DyNiP (P63/mmc)

The starting structure is Materials Project mp-1102152.

Method
VASP relaxed the atoms and the lattice in PBE, with PBE PAW potentials (P, Ni_pv, Dy_3), a 520 eV cutoff, Gaussian smearing of 0.1 eV and 8×8×2 k-points along the computed cell's own vectors. The spins are collinear and spin–orbit coupling is left out, so no moment has an orbital part. An atom's moment is the part within a sphere round it, so the atoms' moments needn't add up to the cell's.

Computing times, on virtual CPUs of a shared Intel Xeon server
Method | k-points | Work | Runs | Total CPU time
PBE (VASP) | 8×8×2 | 1 cell of 12 atoms, relaxed | 6 | 7.5 h
A total includes any relaxation, mostly from another method's geometry, and further runs for band edges, spin states, other properties or references, whose cells and meshes can differ.

The 4f electrons of Dy are frozen in the core, as in Dy³⁺, so no computed moment includes theirs. By Hund's rules the free ion has 10 μB, from spin and orbit together, and a crystal's field can lower that. The PBE formation energy is against the pure elements, each relaxed by the same method, and has no fitted corrections. In a test on known compounds, such values lay typically 0.05 eV per atom from measured enthalpies, and over 0.18 in one case of ten. It doesn't show whether the crystal is stable against other compounds.

Structure
The crystal is hexagonal, P63/mmc (No. 194), with a = 3.897 Å, c = 15.385 Å. These and the sites are of the conventional cell, and the computed one has 12 atoms.

Element | Site | Position | Spin moment in PBE, without the 4f electrons of Dy (μB)
P | 4f | 2/3, 1/3, 0.1229 | 0.00
Ni | 4f | 1/3, 2/3, 0.1283 | 0.00
Dy | 2a | 0, 0, 0 | 0.00
Dy | 2b | 0, 0, 1/4 | 0.00

Results
Property | Method and value
Net spin moment of the 12-atom cell, without the 4f electrons of Dy | PBE gives 0.00 μB
Formation energy | PBE gives −1.235 eV/atom
Volume | PBE gives 16.86 Å³ per atom

In PBE the state given has no atom with a moment of 0.1 μB or more, and no gap or one of under 0.1 eV. Its spins started with sizes of 1.5 μB on Ni. The crystal was first relaxed from a start with parallel spins, and two other patterns of signs were then tried at that geometry. Both ended with much the same moments as the first. An order that wasn't tried may lie lower. The relaxation kept the symmetry of the atoms and their starting spins. Any distortions of under 0.02 Å were then averaged out.